Relaxed structures: CuGaO2

Biaxial strain was applied to CuGaO2 in the (0001) plane. Positive strain is tensile. Indices refer to the conventional cell of the ordered crystal (P3m1). The atoms and the rest of the lattice relaxed, so that the only stress is the imposed one.

CuGaO2 (P3m1), spin-polarized, unstable to distortion according to a learned potential, relaxed in PBE+D3(BJ) (VASP):
{"group": "P3m1", "cell": {"a": 3.211, "c": 15.799}, "sites": [["Cu", "1a", 0, 0, 0.4676], ["Cu", "1b", "1/3", "2/3", 0.8419], ["Cu", "1c", "2/3", "1/3", 0.3311], ["Ga", "1a", 0, 0, 0.9625], ["Ga", "1b", "1/3", "2/3", 0.1645], ["Ga", "1c", "2/3", "1/3", 0.6672], ["O", "1a", 0, 0, 0.1401], ["O", "1a", 0, 0, 0.6311], ["O", "1b", "1/3", "2/3", 0.0138], ["O", "1b", "1/3", "2/3", 0.2832], ["O", "1c", "2/3", "1/3", 0.4643], ["O", "1c", "2/3", "1/3", 0.7828]]}

CuGaO2 (P3m1), -1% biaxial strain in the (0001) plane, spin-polarized, relaxed in PBE+D3(BJ) (VASP):
{"group": "P3m1", "cell": {"a": 3.18, "c": 16.156}, "sites": [["Cu", "1a", 0, 0, 0.4711], ["Cu", "1b", "1/3", "2/3", 0.8415], ["Cu", "1c", "2/3", "1/3", 0.3333], ["Ga", "1a", 0, 0, 0.9604], ["Ga", "1b", "1/3", "2/3", 0.1682], ["Ga", "1c", "2/3", "1/3", 0.669], ["O", "1a", 0, 0, 0.1396], ["O", "1a", 0, 0, 0.631], ["O", "1b", "1/3", "2/3", 0.0099], ["O", "1b", "1/3", "2/3", 0.2833], ["O", "1c", "2/3", "1/3", 0.461], ["O", "1c", "2/3", "1/3", 0.7817]]}

CuGaO2 (P3m1), -0.5% biaxial strain in the (0001) plane, spin-polarized, relaxed in PBE+D3(BJ) (VASP):
{"group": "P3m1", "cell": {"a": 3.196, "c": 15.965}, "sites": [["Cu", "1a", 0, 0, 0.4688], ["Cu", "1b", "1/3", "2/3", 0.842], ["Cu", "1c", "2/3", "1/3", 0.3318], ["Ga", "1a", 0, 0, 0.9618], ["Ga", "1b", "1/3", "2/3", 0.1658], ["Ga", "1c", "2/3", "1/3", 0.6683], ["O", "1a", 0, 0, 0.1397], ["O", "1a", 0, 0, 0.6313], ["O", "1b", "1/3", "2/3", 0.0124], ["O", "1b", "1/3", "2/3", 0.2829], ["O", "1c", "2/3", "1/3", 0.4625], ["O", "1c", "2/3", "1/3", 0.7826]]}

CuGaO2 (P3m1), +0.5% biaxial strain in the (0001) plane, spin-polarized, relaxed in PBE+D3(BJ) (VASP):
{"group": "P3m1", "cell": {"a": 3.228, "c": 15.593}, "sites": [["Cu", "1a", 0, 0, 0.4665], ["Cu", "1b", "1/3", "2/3", 0.8407], ["Cu", "1c", "2/3", "1/3", 0.3313], ["Ga", "1a", 0, 0, 0.9625], ["Ga", "1b", "1/3", "2/3", 0.1638], ["Ga", "1c", "2/3", "1/3", 0.6648], ["O", "1a", 0, 0, 0.1407], ["O", "1a", 0, 0, 0.6305], ["O", "1b", "1/3", "2/3", 0.0143], ["O", "1b", "1/3", "2/3", 0.2844], ["O", "1c", "2/3", "1/3", 0.4682], ["O", "1c", "2/3", "1/3", 0.7824]]}

CuGaO2 (P3m1), +1% biaxial strain in the (0001) plane, spin-polarized, relaxed in PBE+D3(BJ) (VASP):
{"group": "P3m1", "cell": {"a": 3.244, "c": 15.382}, "sites": [["Cu", "1a", 0, 0, 0.4665], ["Cu", "1b", "1/3", "2/3", 0.8393], ["Cu", "1c", "2/3", "1/3", 0.3313], ["Ga", "1a", 0, 0, 0.9621], ["Ga", "1b", "1/3", "2/3", 0.1634], ["Ga", "1c", "2/3", "1/3", 0.6621], ["O", "1a", 0, 0, 0.1411], ["O", "1a", 0, 0, 0.63], ["O", "1b", "1/3", "2/3", 0.0142], ["O", "1b", "1/3", "2/3", 0.2861], ["O", "1c", "2/3", "1/3", 0.4721], ["O", "1c", "2/3", "1/3", 0.7818]]}

CuGaO2 (P3m1), +1% biaxial strain in the (0001) plane, other dimensions held, spin-polarized, relaxed in PBE+D3(BJ) (VASP):
{"group": "P3m1", "cell": {"a": 3.244, "c": 15.764}, "sites": [["Cu", "1a", 0, 0, 0.467], ["Cu", "1b", "1/3", "2/3", 0.8421], ["Cu", "1c", "2/3", "1/3", 0.3289], ["Ga", "1a", 0, 0, 0.9635], ["Ga", "1b", "1/3", "2/3", 0.1632], ["Ga", "1c", "2/3", "1/3", 0.6682], ["O", "1a", 0, 0, 0.14], ["O", "1a", 0, 0, 0.6332], ["O", "1b", "1/3", "2/3", 0.0141], ["O", "1b", "1/3", "2/3", 0.2826], ["O", "1c", "2/3", "1/3", 0.4628], ["O", "1c", "2/3", "1/3", 0.7845]]}
